Relaxed structures: MoPt4Ni3

In MoPt4Ni3 at 6 GPa, every Pt atom was replaced by Co, Pd or Au. Each began in the structure of MoPt4Ni3, and the atoms and the lattice relaxed at 6 GPa within its symmetry.

MoPt4Ni3 (I4/mmm), at 6 GPa, relaxed in PBEsol (VASP):
{"group": "I4/mmm", "cell": {"a": 3.786, "c": 14.578}, "sites": [["Mo", "2a", 0, 0, 0], ["Ni", "2b", 0, 0, 0.5], ["Ni", "4e", 0, 0, 0.252], ["Pt", "8g", 0, 0.5, 0.1266]]}

MoCo4Ni3 (I4/mmm), at 6 GPa, spin-polarized, relaxed in PBEsol (VASP):
{"group": "I4/mmm", "cell": {"a": 3.507, "c": 13.734}, "sites": [["Co", "8g", 0, 0.5, 0.1274], ["Mo", "2a", 0, 0, 0], ["Ni", "2b", 0, 0, 0.5], ["Ni", "4e", 0, 0, 0.2525]]}

MoPd4Ni3 (I4/mmm), at 6 GPa, spin-polarized, relaxed in PBEsol (VASP):
{"group": "I4/mmm", "cell": {"a": 3.748, "c": 14.521}, "sites": [["Mo", "2a", 0, 0, 0], ["Ni", "2b", 0, 0, 0.5], ["Ni", "4e", 0, 0, 0.2521], ["Pd", "8g", 0, 0.5, 0.1266]]}

MoAu4Ni3 (I4/mmm), at 6 GPa, spin-polarized, relaxed in PBEsol (VASP):
{"group": "I4/mmm", "cell": {"a": 3.832, "c": 15.126}, "sites": [["Au", "8g", 0, 0.5, 0.13], ["Mo", "2a", 0, 0, 0], ["Ni", "2b", 0, 0, 0.5], ["Ni", "4e", 0, 0, 0.2512]]}
